Relaxed structures from a DFT study of B on O's site in HfO2 (Pca21)

They can include metastable forms and reference structures, such as a clean host or a free molecule. Learned potentials proposed many of the starting structures, and made any amorphous part.

A periodic cell (BHf32O63, charge +2, net moment 1 μB), relaxed in HSE06:
96
Lattice="10.4923 0 0 5.2462 -10.0601 0 5.2462 0 -10.1175" pbc="T T T"
Hf 10.652 -3.88 -10.109
O 11.936 -0.199 -8.852
O 6.668 -0.06 -8.895
O 14.566 -9.886 -8.83
O 11.909 -5.253 -8.811
O 17.171 -5.247 -8.846
O 9.282 -4.906 -8.842
O 14.527 -4.822 -8.848
O 19.916 -9.564 -8.706
B 9.939 -8.253 -8.271
O 16.466 -7.867 -8.296
O 13.746 -7.218 -8.316
O 11.216 -2.879 -8.317
O 5.964 -2.842 -8.314
O 8.578 -2.175 -8.304
O 13.844 -2.06 -8.328
O 8.763 -7.355 -8.238
Hf 13.003 -8.937 -7.552
Hf 15.55 -6.189 -7.576
Hf 7.694 -3.86 -7.589
Hf 12.982 -3.806 -7.585
Hf 10.319 -1.215 -7.575
Hf 18.047 -8.948 -7.476
Hf 10.399 -6.091 -7.468
Hf 5.114 -1.18 -7.545
O 9.05 -9.888 -6.286
O 14.309 -9.877 -6.306
O 6.467 -5.227 -6.33
O 11.756 -5.144 -6.289
O 9.117 -4.823 -6.339
O 14.339 -4.832 -6.325
O 6.486 -0.201 -6.323
O 11.647 -0.172 -6.308
O 12.368 -7.832 -5.874
O 15.02 -7.206 -5.793
O 7.176 -2.879 -5.783
O 12.416 -2.815 -5.805
O 4.562 -2.176 -5.801
O 9.789 -2.162 -5.761
O 7.147 -7.886 -5.727
O 9.812 -7.094 -5.646
Hf 10.659 -8.854 -5.091
Hf 5.426 -3.86 -5.053
Hf 15.878 -8.873 -4.996
Hf 8.048 -6.189 -5.032
Hf 13.294 -6.192 -5.05
Hf 10.677 -3.822 -5.019
Hf 8.028 -1.197 -5.029
Hf 13.298 -1.181 -5.021
O 9.3 -9.856 -3.786
O 14.518 -9.885 -3.771
O 6.646 -5.229 -3.787
O 11.908 -5.209 -3.782
O 9.27 -4.816 -3.792
O 14.524 -4.834 -3.796
O 6.656 -0.169 -3.804
O 11.911 -0.18 -3.817
O 11.221 -7.882 -3.26
O 13.84 -7.214 -3.287
O 5.976 -2.853 -3.262
O 5.944 -7.929 -3.177
O 8.57 -7.175 -3.219
O 11.229 -2.856 -3.245
O 3.354 -2.166 -3.248
O 8.583 -2.18 -3.229
Hf 7.762 -8.904 -2.562
Hf 12.94 -8.878 -2.529
Hf 5.083 -6.194 -2.54
Hf 10.331 -6.205 -2.537
Hf 7.705 -3.878 -2.533
Hf 12.968 -3.85 -2.522
Hf 5.1 -1.17 -2.53
Hf 10.33 -1.199 -2.54
O 9.121 -9.858 -1.25
O 11.742 -5.236 -1.262
O 3.851 -4.84 -1.265
O 9.111 -4.826 -1.264
O 1.303 -0.269 -1.329
O 6.484 -0.196 -1.266
O 14.351 -9.892 -1.241
O 6.471 -5.224 -1.249
O 4.512 -7.199 -0.777
O 7.181 -7.886 -0.733
O 12.426 -7.893 -0.71
O 9.807 -7.188 -0.703
O 1.943 -2.883 -0.697
O 7.165 -2.874 -0.717
O 4.558 -2.179 -0.717
O 9.801 -2.16 -0.705
Hf 5.478 -8.891 -0.253
Hf 10.68 -8.885 0.001
Hf 8.061 -6.193 -0.01
Hf 13.284 -6.182 -0.044
Hf 10.685 -3.856 -0.005
Hf 2.821 -1.174 -0.001
Hf 8.008 -1.229 -0.045

A periodic cell (BHf32O63, charge +1), relaxed in HSE06:
96
Lattice="10.4923 0 0 5.2462 -10.0601 0 5.2462 0 -10.1175" pbc="T T T"
Hf 15.93 -8.881 -10.114
Hf 10.644 -3.877 -10.094
O 11.961 -0.181 -8.858
O 6.666 -0.105 -8.885
O 14.562 -9.882 -8.843
O 11.924 -5.232 -8.811
O 17.178 -5.249 -8.844
O 9.292 -4.921 -8.839
O 14.534 -4.833 -8.847
O 19.945 -9.608 -8.698
O 16.48 -7.866 -8.292
O 8.79 -7.36 -8.265
O 13.743 -7.219 -8.302
O 5.965 -2.857 -8.304
O 11.22 -2.858 -8.318
O 8.586 -2.184 -8.31
O 13.851 -2.08 -8.338
B 10.084 -8.319 -8.202
Hf 12.947 -8.931 -7.56
Hf 15.555 -6.194 -7.577
Hf 7.709 -3.867 -7.588
Hf 12.979 -3.814 -7.589
Hf 5.121 -1.175 -7.553
Hf 10.318 -1.193 -7.578
Hf 18.113 -8.929 -7.492
Hf 10.408 -6.17 -7.453
O 9.035 -9.934 -6.273
O 14.304 -9.864 -6.323
O 6.469 -5.231 -6.33
O 11.766 -5.161 -6.291
O 9.121 -4.825 -6.339
O 14.344 -4.83 -6.328
O 6.511 -0.253 -6.307
O 11.657 -0.167 -6.319
O 12.396 -7.847 -5.838
O 15.035 -7.192 -5.785
O 7.191 -2.893 -5.77
O 12.409 -2.828 -5.805
O 4.555 -2.186 -5.793
O 9.793 -2.155 -5.764
O 7.175 -7.888 -5.729
O 9.821 -7.042 -5.565
Hf 10.639 -8.849 -5.165
Hf 13.294 -6.184 -5.051
Hf 5.429 -3.853 -5.059
Hf 15.884 -8.875 -5.022
Hf 8.038 -6.174 -5.023
Hf 10.669 -3.839 -5.037
Hf 8.029 -1.187 -5.034
Hf 13.283 -1.192 -5.017
O 14.515 -9.874 -3.784
O 9.285 -9.841 -3.8
O 6.638 -5.217 -3.782
O 11.901 -5.205 -3.784
O 9.261 -4.798 -3.783
O 14.517 -4.822 -3.798
O 6.644 -0.165 -3.811
O 11.894 -0.181 -3.819
O 11.205 -7.881 -3.26
O 13.83 -7.203 -3.288
O 5.967 -2.845 -3.261
O 11.219 -2.848 -3.253
O 5.943 -7.913 -3.209
O 8.545 -7.154 -3.189
O 3.343 -2.159 -3.237
O 8.573 -2.166 -3.218
Hf 7.746 -8.902 -2.565
Hf 5.076 -6.187 -2.552
Hf 12.922 -8.871 -2.545
Hf 10.323 -6.21 -2.54
Hf 7.7 -3.867 -2.528
Hf 12.954 -3.849 -2.519
Hf 5.093 -1.151 -2.544
Hf 10.327 -1.186 -2.538
O 9.117 -9.851 -1.26
O 11.731 -5.234 -1.262
O 3.842 -4.832 -1.265
O 9.097 -4.826 -1.256
O 1.301 -0.267 -1.325
O 6.472 -0.194 -1.269
O 14.324 -9.898 -1.249
O 6.457 -5.219 -1.247
O 4.501 -7.193 -0.811
O 7.176 -7.885 -0.741
O 12.425 -7.89 -0.714
O 9.806 -7.185 -0.691
O 1.938 -2.881 -0.697
O 7.16 -2.873 -0.716
O 4.558 -2.174 -0.72
O 9.804 -2.165 -0.707
Hf 5.445 -8.863 -0.247
Hf 8.045 -6.197 -0.004
Hf 13.297 -6.186 -0.033
Hf 10.683 -3.86 0
Hf 2.82 -1.168 -0.006
Hf 8.01 -1.23 -0.046

A periodic cell (BHf32O63, net moment 1 μB), relaxed in HSE06:
96
Lattice="10.4923 0 0 5.2462 -10.0601 0 5.2462 0 -10.1175" pbc="T T T"
Hf 15.933 -8.876 -10.104
Hf 13.277 -6.2 -10.113
Hf 18.512 -6.181 -10.116
Hf 15.913 -3.852 -10.111
O 14.588 -9.91 -8.856
O 17.11 -5.2 -8.87
O 9.264 -4.818 -8.863
O 6.696 -0.219 -8.898
O 12.051 -0.104 -8.874
O 11.879 -5.23 -8.842
O 14.494 -4.822 -8.849
O 9.557 -9.449 -8.63
O 11.248 -2.814 -8.364
O 16.406 -7.887 -8.274
O 13.727 -7.215 -8.291
O 5.953 -2.849 -8.287
O 8.596 -2.182 -8.302
O 13.861 -2.063 -8.341
O 8.458 -7.065 -8.235
B 10.565 -8.505 -7.98
Hf 12.927 -8.94 -7.557
Hf 15.536 -6.199 -7.58
Hf 7.688 -3.852 -7.591
Hf 12.953 -3.823 -7.606
Hf 10.339 -1.179 -7.566
Hf 18.182 -8.811 -7.519
Hf 10.292 -6.199 -7.545
Hf 5.139 -1.134 -7.549
O 9.045 -9.925 -6.291
O 14.341 -9.88 -6.307
O 6.451 -5.239 -6.34
O 11.73 -5.211 -6.332
O 9.096 -4.826 -6.336
O 14.321 -4.833 -6.333
O 6.577 -0.37 -6.258
O 11.69 -0.16 -6.337
O 12.455 -7.914 -5.762
O 15.042 -7.184 -5.769
O 12.404 -2.85 -5.82
O 4.552 -2.184 -5.788
O 9.807 -2.176 -5.777
O 7.169 -7.893 -5.709
O 7.21 -2.935 -5.729
O 9.792 -7.089 -5.635
Hf 10.677 -8.871 -5.203
Hf 13.287 -6.201 -5.06
Hf 5.42 -3.856 -5.066
Hf 10.67 -3.874 -5.063
Hf 13.277 -1.189 -5.053
Hf 15.887 -8.888 -5.04
Hf 8.031 -6.177 -5.039
Hf 8.061 -1.21 -5.021
O 14.522 -9.88 -3.76
O 9.283 -9.845 -3.825
O 6.627 -5.233 -3.79
O 11.899 -5.211 -3.8
O 9.265 -4.817 -3.791
O 14.512 -4.833 -3.804
O 6.65 -0.177 -3.795
O 11.896 -0.19 -3.828
O 11.201 -7.882 -3.263
O 13.821 -7.201 -3.259
O 5.957 -2.856 -3.261
O 11.209 -2.852 -3.268
O 3.333 -2.159 -3.253
O 5.933 -7.92 -3.203
O 8.546 -7.158 -3.201
O 8.576 -2.177 -3.194
Hf 7.738 -8.902 -2.578
Hf 5.087 -1.147 -2.565
Hf 12.917 -8.874 -2.535
Hf 5.062 -6.203 -2.544
Hf 10.32 -6.223 -2.531
Hf 7.693 -3.883 -2.542
Hf 12.945 -3.848 -2.529
Hf 10.332 -1.191 -2.525
O 9.11 -9.851 -1.277
O 6.453 -5.225 -1.264
O 11.707 -5.211 -1.276
O 3.836 -4.832 -1.276
O 9.082 -4.83 -1.257
O 1.281 -0.228 -1.327
O 6.46 -0.201 -1.267
O 14.316 -9.884 -1.198
O 7.19 -7.882 -0.746
O 12.41 -7.875 -0.723
O 4.521 -7.177 -0.738
O 9.802 -7.181 -0.684
O 1.925 -2.868 -0.714
O 7.162 -2.886 -0.74
O 4.562 -2.179 -0.748
O 9.803 -2.153 -0.705
Hf 5.471 -8.851 -0.196
Hf 5.394 -3.874 -0.005
Hf 7.995 -1.254 -0.048
Hf 2.839 -1.184 -0.015

A periodic cell (BHf32O63, charge -1), relaxed in HSE06:
96
Lattice="10.4923 0 0 5.2462 -10.0601 0 5.2462 0 -10.1175" pbc="T T T"
Hf 15.944 -8.878 -10.099
Hf 13.276 -6.202 -10.106
Hf 10.642 -3.884 -10.115
Hf 15.91 -3.848 -10.103
O 14.589 -9.922 -8.876
O 17.088 -5.19 -8.882
O 9.254 -4.808 -8.874
O 6.71 -0.293 -8.943
O 12.052 -0.1 -8.872
O 11.877 -5.234 -8.848
O 14.489 -4.828 -8.849
O 9.517 -9.46 -8.652
O 11.253 -2.813 -8.361
O 16.4 -7.9 -8.266
O 13.725 -7.227 -8.291
O 8.374 -6.996 -8.251
O 5.959 -2.848 -8.282
O 8.612 -2.191 -8.309
O 13.867 -2.074 -8.339
B 10.538 -8.511 -7.891
Hf 12.872 -8.976 -7.591
Hf 15.533 -6.209 -7.586
Hf 7.689 -3.857 -7.598
Hf 12.951 -3.834 -7.609
Hf 10.348 -1.163 -7.572
Hf 5.159 -1.078 -7.564
Hf 18.243 -8.786 -7.53
Hf 10.259 -6.263 -7.535
O 9.052 -9.946 -6.29
O 14.362 -9.882 -6.314
O 6.443 -5.244 -6.343
O 11.728 -5.222 -6.342
O 9.078 -4.826 -6.326
O 14.318 -4.84 -6.337
O 6.615 -0.411 -6.257
O 11.714 -0.162 -6.343
O 12.443 -7.916 -5.785
O 15.047 -7.184 -5.762
O 12.405 -2.864 -5.816
O 4.553 -2.186 -5.781
O 9.818 -2.182 -5.781
O 7.196 -7.893 -5.704
O 7.222 -2.952 -5.715
O 9.814 -7.042 -5.542
Hf 10.665 -8.867 -5.234
Hf 15.899 -8.897 -5.061
Hf 13.28 -6.204 -5.074
Hf 5.42 -3.851 -5.073
Hf 10.663 -3.896 -5.078
Hf 13.279 -1.198 -5.059
Hf 8.025 -6.16 -5.027
Hf 8.076 -1.211 -5.03
O 14.529 -9.875 -3.766
O 9.275 -9.836 -3.832
O 6.62 -5.228 -3.783
O 11.893 -5.217 -3.808
O 9.257 -4.8 -3.779
O 14.507 -4.835 -3.811
O 6.651 -0.174 -3.804
O 11.893 -0.193 -3.833
O 13.816 -7.2 -3.259
O 5.957 -2.854 -3.257
O 11.207 -2.852 -3.276
O 5.935 -7.916 -3.215
O 11.202 -7.887 -3.246
O 8.528 -7.142 -3.166
O 3.331 -2.155 -3.246
O 8.575 -2.165 -3.184
Hf 7.733 -8.905 -2.581
Hf 5.095 -1.135 -2.579
Hf 12.918 -8.881 -2.536
Hf 5.059 -6.204 -2.544
Hf 10.315 -6.224 -2.536
Hf 7.692 -3.875 -2.535
Hf 12.941 -3.855 -2.541
Hf 10.336 -1.184 -2.525
O 9.118 -9.852 -1.289
O 6.454 -5.226 -1.265
O 11.701 -5.206 -1.285
O 3.838 -4.832 -1.287
O 9.079 -4.828 -1.25
O 1.28 -0.214 -1.336
O 6.465 -0.203 -1.27
O 14.327 -9.877 -1.199
O 4.583 -2.186 -0.76
O 7.194 -7.892 -0.73
O 12.414 -7.874 -0.724
O 4.531 -7.18 -0.726
O 9.81 -7.178 -0.677
O 1.93 -2.875 -0.726
O 7.177 -2.882 -0.726
O 9.814 -2.148 -0.708
Hf 5.485 -8.857 -0.142
Hf 13.26 -6.169 -0.003
Hf 2.859 -1.199 -0.034
Hf 8.012 -1.239 -0.031

A periodic cell (BHf32O63, charge -2, net moment 1 μB), relaxed in HSE06:
96
Lattice="10.4923 0 0 5.2462 -10.0601 0 5.2462 0 -10.1175" pbc="T T T"
Hf 13.269 -6.218 -10.085
Hf 18.518 -6.187 -10.114
Hf 10.655 -3.857 -10.111
Hf 15.897 -3.848 -10.095
O 14.536 -9.903 -8.9
O 19.697 -9.856 -8.921
O 17.099 -5.207 -8.867
O 9.231 -4.793 -8.881
O 6.691 -0.344 -8.941
O 11.896 -0.186 -8.874
O 11.885 -5.22 -8.835
O 14.503 -4.844 -8.843
O 16.408 -7.92 -8.286
O 13.791 -7.212 -8.281
O 8.411 -7.063 -8.255
O 5.939 -2.859 -8.274
O 11.211 -2.862 -8.308
O 8.603 -2.182 -8.311
O 13.839 -2.158 -8.319
B 10.847 -8.243 -7.858
Hf 12.912 -8.954 -7.584
Hf 18.225 -8.854 -7.612
Hf 15.556 -6.212 -7.586
Hf 7.679 -3.844 -7.595
Hf 12.96 -3.839 -7.588
Hf 10.335 -1.162 -7.602
Hf 5.126 -1.053 -7.621
Hf 10.284 -6.158 -7.532
O 9.086 -9.894 -6.352
O 11.749 -0.187 -6.356
O 14.407 -9.89 -6.33
O 6.453 -5.232 -6.328
O 11.736 -5.227 -6.3
O 9.06 -4.796 -6.3
O 14.337 -4.838 -6.326
O 6.602 -0.389 -6.298
O 7.211 -7.902 -5.756
O 15.079 -7.173 -5.754
O 12.422 -2.866 -5.775
O 4.559 -2.159 -5.778
O 9.822 -2.176 -5.774
O 7.21 -2.927 -5.721
O 12.564 -7.985 -5.63
O 9.811 -7.03 -5.537
Hf 10.707 -8.818 -5.255
Hf 15.926 -8.898 -5.087
Hf 5.425 -3.835 -5.068
Hf 8.074 -1.189 -5.055
Hf 13.308 -1.168 -5.082
Hf 8.02 -6.176 -5.027
Hf 13.304 -6.203 -5.044
Hf 10.668 -3.872 -5.049
O 9.274 -9.826 -3.861
O 14.529 -9.86 -3.812
O 6.635 -5.209 -3.771
O 11.907 -5.213 -3.786
O 9.266 -4.803 -3.763
O 14.525 -4.831 -3.799
O 6.648 -0.182 -3.817
O 11.894 -0.19 -3.835
O 5.944 -7.897 -3.251
O 11.189 -7.883 -3.232
O 13.823 -7.173 -3.211
O 8.518 -7.145 -3.159
O 11.201 -2.853 -3.247
O 5.951 -2.848 -3.247
O 8.574 -2.162 -3.212
O 3.326 -2.146 -3.248
Hf 7.704 -8.897 -2.565
Hf 12.921 -8.88 -2.563
Hf 5.09 -1.122 -2.596
Hf 5.072 -6.205 -2.521
Hf 10.308 -6.217 -2.53
Hf 7.695 -3.852 -2.51
Hf 12.944 -3.848 -2.529
Hf 10.325 -1.152 -2.529
O 9.113 -9.852 -1.311
O 14.318 -9.884 -1.307
O 11.695 -5.214 -1.269
O 3.838 -4.836 -1.28
O 1.263 -0.211 -1.319
O 6.462 -0.192 -1.286
O 6.453 -5.227 -1.248
O 9.07 -4.837 -1.237
O 4.575 -2.175 -0.759
O 7.172 -7.908 -0.708
O 12.415 -7.898 -0.707
O 4.535 -7.189 -0.703
O 9.795 -7.184 -0.685
O 1.929 -2.886 -0.713
O 7.176 -2.877 -0.703
O 9.806 -2.155 -0.719
Hf 5.447 -8.869 0
Hf 10.668 -8.89 -0.007
Hf 2.835 -1.189 -0.049
Hf 8.043 -1.165 -0.016

A periodic cell (BHf32O63, charge -3), relaxed in HSE06:
96
Lattice="10.4923 0 0 5.2462 -10.0601 0 5.2462 0 -10.1175" pbc="T T T"
Hf 15.872 -8.855 -10.115
Hf 15.854 -3.902 -10.108
Hf 10.658 -3.829 -10.106
Hf 12.972 -6.544 -9.702
O 14.503 -9.894 -8.885
O 19.737 -9.847 -8.897
O 17.144 -5.218 -8.851
O 9.257 -4.8 -8.871
O 6.613 -0.36 -8.87
O 11.886 -0.174 -8.871
O 11.915 -5.006 -8.831
O 14.502 -4.884 -8.817
B 11.456 -7.694 -8.537
O 16.508 -7.883 -8.325
O 8.552 -7.15 -8.292
O 11.213 -2.787 -8.291
O 8.581 -2.171 -8.303
O 13.827 -2.136 -8.304
O 5.909 -2.914 -8.238
O 14.06 -7.315 -8.141
Hf 12.89 -8.926 -7.572
Hf 18.226 -8.874 -7.627
Hf 10.348 -6.167 -7.594
Hf 15.626 -6.179 -7.575
Hf 7.699 -3.84 -7.589
Hf 12.987 -3.809 -7.557
Hf 5.093 -1.143 -7.623
Hf 10.323 -1.143 -7.589
O 9.128 -9.855 -6.351
O 11.767 -0.197 -6.36
O 14.405 -9.885 -6.298
O 6.508 -5.206 -6.297
O 11.75 -5.201 -6.298
O 9.081 -4.763 -6.289
O 14.374 -4.81 -6.303
O 6.494 -0.226 -6.303
O 7.207 -7.896 -5.805
O 9.819 -7.149 -5.76
O 7.182 -2.843 -5.764
O 4.553 -2.166 -5.778
O 9.822 -2.164 -5.758
O 15.105 -7.145 -5.719
O 12.427 -2.851 -5.743
O 12.5 -7.953 -5.639
Hf 15.925 -8.889 -5.102
Hf 10.697 -8.844 -5.087
Hf 8.067 -6.189 -5.067
Hf 13.318 -6.196 -5.052
Hf 13.317 -1.161 -5.081
Hf 10.673 -3.87 -5.033
Hf 5.447 -3.84 -5.041
Hf 8.076 -1.168 -5.037
O 9.308 -9.884 -3.838
O 14.546 -9.869 -3.796
O 6.691 -5.214 -3.779
O 11.931 -5.204 -3.781
O 9.296 -4.877 -3.793
O 14.559 -4.839 -3.777
O 6.676 -0.18 -3.784
O 11.9 -0.207 -3.841
O 5.939 -7.893 -3.353
O 8.587 -7.226 -3.307
O 13.805 -7.178 -3.264
O 5.952 -2.838 -3.256
O 11.165 -7.887 -3.221
O 11.189 -2.868 -3.218
O 3.318 -2.167 -3.247
O 8.579 -2.2 -3.247
Hf 7.687 -8.896 -2.602
Hf 12.936 -8.85 -2.534
Hf 5.1 -6.236 -2.519
Hf 7.709 -3.893 -2.464
Hf 12.944 -3.863 -2.511
Hf 5.083 -1.157 -2.541
Hf 10.305 -1.182 -2.51
Hf 10.248 -6.215 -2.441
O 9.055 -9.858 -1.3
O 14.249 -9.94 -1.326
O 6.384 -5.165 -1.253
O 3.82 -4.844 -1.26
O 9.168 -4.723 -1.301
O 1.253 -0.231 -1.308
O 6.41 -0.161 -1.265
O 11.714 -5.258 -1.243
O 7.039 -7.807 -1.035
O 4.405 -7.284 -0.869
O 12.358 -7.878 -0.726
O 9.671 -7.217 -0.684
O 1.908 -2.896 -0.692
O 7.149 -2.814 -0.737
O 4.529 -2.16 -0.744
O 9.806 -2.14 -0.667
Hf 5.468 -8.85 -0.033
Hf 13.296 -6.207 -0.003
Hf 2.78 -1.179 -0.027
Hf 8.023 -1.145 -0.008

A periodic cell (BHf32O63, charge +5), relaxed in DD-RSH-CAM:
96
Lattice="10.4923 0 0 5.2462 -10.0601 0 5.2462 0 -10.1175" pbc="T T T"
Hf 13.299 -6.196 -10.106
Hf 18.528 -6.247 -10.099
Hf 13.196 -1.303 -10.109
O 14.511 -4.852 -8.856
O 11.874 -0.209 -8.852
O 14.498 -9.897 -8.832
O 17.173 -5.28 -8.819
O 11.899 -5.198 -8.845
O 9.265 -4.857 -8.841
O 6.599 -0.156 -8.835
O 16.349 -7.847 -8.358
O 5.985 -2.926 -8.378
O 11.239 -2.839 -8.377
O 8.566 -2.214 -8.359
O 10.996 -7.93 -8.262
O 8.7 -7.409 -8.283
O 13.716 -7.211 -8.296
O 13.921 -2.093 -8.349
O 9.306 -9.628 -7.733
B 9.737 -8.263 -7.612
Hf 10.418 -5.969 -7.602
Hf 7.68 -3.884 -7.59
Hf 12.977 -3.785 -7.604
Hf 10.266 -1.243 -7.574
Hf 12.965 -8.915 -7.498
Hf 17.806 -8.882 -7.511
Hf 15.504 -6.168 -7.547
Hf 5.245 -1.367 -7.416
O 9.775 -7.694 -6.267
O 6.417 -5.165 -6.3
O 11.689 -5.188 -6.285
O 9.066 -5.003 -6.308
O 14.302 -4.809 -6.308
O 11.629 -0.177 -6.264
O 14.263 -9.916 -6.239
O 6.373 -0.101 -6.234
O 6.964 -2.7 -5.956
O 12.312 -2.861 -5.891
O 9.662 -2.283 -5.854
O 17.557 -7.865 -5.767
O 12.392 -7.831 -5.752
O 14.996 -7.205 -5.787
O 4.369 -2.098 -5.741
Hf 7.923 -6.197 -5.022
Hf 13.307 -6.192 -5.011
Hf 10.636 -3.858 -5.026
Hf 5.367 -3.83 -5.033
Hf 8.012 -1.22 -4.993
Hf 15.83 -8.866 -4.938
Hf 10.794 -8.827 -4.825
Hf 13.063 -1.44 -4.737
O 9.266 -9.988 -3.985
O 6.654 -5.195 -3.806
O 11.877 -5.193 -3.757
O 9.264 -4.88 -3.79
O 14.532 -4.847 -3.761
O 6.721 -0.153 -3.72
O 11.893 -0.108 -3.744
O 14.553 -9.901 -3.63
O 8.778 -7.34 -3.507
O 11.406 -2.673 -3.467
O 13.879 -7.237 -3.253
O 6.036 -2.816 -3.328
O 8.669 -2.251 -3.304
O 6.043 -7.823 -3.246
O 11.317 -7.873 -3.138
O 3.408 -2.262 -3.136
Hf 7.759 -8.873 -2.574
Hf 5.082 -6.21 -2.493
Hf 10.33 -6.197 -2.494
Hf 7.721 -3.881 -2.53
Hf 12.966 -3.937 -2.454
Hf 5.123 -1.188 -2.528
Hf 10.346 -1.228 -2.46
Hf 13.031 -8.885 -2.387
O 9.109 -9.884 -1.328
O 6.471 -5.22 -1.263
O 9.097 -4.882 -1.276
O 1.266 -0.202 -1.278
O 11.728 -5.257 -1.236
O 3.836 -4.883 -1.227
O 6.48 -0.212 -1.247
O 14.37 -9.9 -0.971
O 7.152 -7.881 -0.76
O 9.72 -7.248 -0.78
O 7.124 -2.884 -0.779
O 12.354 -2.852 -0.774
O 9.727 -2.264 -0.786
O 4.524 -7.244 -0.733
O 4.54 -2.169 -0.729
O 12.392 -7.915 -0.644
Hf 5.544 -8.884 -0.102
Hf 10.612 -8.927 -0.031
Hf 5.393 -3.852 -0.023
Hf 10.665 -3.891 -0.002
Hf 2.796 -1.192 -0.007

A periodic cell (BHf32O63, charge +4, net moment 1 μB), relaxed in DD-RSH-CAM:
96
Lattice="10.4923 0 0 5.2462 -10.0601 0 5.2462 0 -10.1175" pbc="T T T"
Hf 15.894 -8.909 -10.101
Hf 13.303 -6.205 -10.106
Hf 15.917 -3.877 -10.098
Hf 13.203 -1.256 -10.109
Hf 8.043 -1.18 -10.095
O 14.534 -9.895 -8.811
O 17.175 -5.256 -8.809
O 11.906 -5.185 -8.836
O 9.268 -4.807 -8.836
O 14.516 -4.849 -8.838
O 11.917 -0.191 -8.815
O 6.652 -0.125 -8.847
O 9.406 -9.571 -8.35
O 16.436 -7.874 -8.288
O 11.066 -7.842 -8.323
O 8.741 -7.313 -8.335
O 13.759 -7.227 -8.313
O 5.966 -2.896 -8.3
O 11.22 -2.847 -8.336
O 8.555 -2.191 -8.301
O 13.863 -2.094 -8.323
B 9.782 -8.264 -7.828
Hf 10.407 -5.945 -7.629
Hf 12.969 -3.795 -7.571
Hf 10.281 -1.227 -7.556
Hf 12.981 -8.917 -7.512
Hf 15.519 -6.194 -7.548
Hf 7.675 -3.872 -7.548
Hf 5.14 -1.279 -7.497
Hf 17.961 -8.907 -7.432
O 9.665 -8.05 -6.418
O 6.394 -5.196 -6.284
O 11.674 -5.175 -6.285
O 9.057 -5.076 -6.296
O 14.292 -4.833 -6.299
O 6.384 -0.156 -6.273
O 11.603 -0.172 -6.252
O 14.253 -9.918 -6.244
O 12.328 -7.815 -5.797
O 14.972 -7.232 -5.795
O 12.36 -2.86 -5.804
O 7.104 -2.849 -5.795
O 9.716 -2.263 -5.804
O 4.489 -2.135 -5.762
O 7.073 -7.868 -5.725
Hf 7.877 -6.177 -4.971
Hf 13.292 -6.2 -5.011
Hf 10.647 -3.855 -4.977
Hf 5.36 -3.836 -5.016
Hf 8.027 -1.238 -4.984
Hf 13.182 -1.249 -4.97
Hf 10.783 -8.891 -4.878
Hf 15.826 -8.876 -4.94
O 9.285 -9.934 -3.884
O 6.623 -5.204 -3.764
O 11.887 -5.22 -3.76
O 9.238 -4.873 -3.781
O 14.516 -4.86 -3.759
O 11.9 -0.164 -3.755
O 14.539 -9.912 -3.668
O 6.697 -0.176 -3.739
O 8.734 -7.312 -3.463
O 13.875 -7.255 -3.271
O 5.98 -2.846 -3.259
O 11.236 -2.843 -3.267
O 11.291 -7.868 -3.192
O 6.019 -7.85 -3.23
O 3.348 -2.208 -3.225
O 8.611 -2.214 -3.236
Hf 7.748 -8.898 -2.561
Hf 5.066 -6.212 -2.481
Hf 10.334 -6.194 -2.491
Hf 7.704 -3.868 -2.506
Hf 12.955 -3.872 -2.48
Hf 5.074 -1.193 -2.514
Hf 10.335 -1.23 -2.459
Hf 12.999 -8.89 -2.421
O 9.095 -9.878 -1.28
O 9.094 -4.866 -1.26
O 1.255 -0.208 -1.276
O 6.465 -5.214 -1.243
O 11.719 -5.236 -1.231
O 3.834 -4.866 -1.232
O 6.463 -0.198 -1.235
O 14.351 -9.896 -1.07
O 7.15 -7.88 -0.756
O 12.393 -7.892 -0.674
O 4.516 -7.24 -0.74
O 9.75 -7.232 -0.749
O 1.893 -2.854 -0.714
O 7.134 -2.866 -0.74
O 4.524 -2.173 -0.726
O 9.755 -2.207 -0.695
Hf 5.504 -8.907 -0.113
Hf 13.276 -6.217 0.001
Hf 5.399 -3.838 -0.02
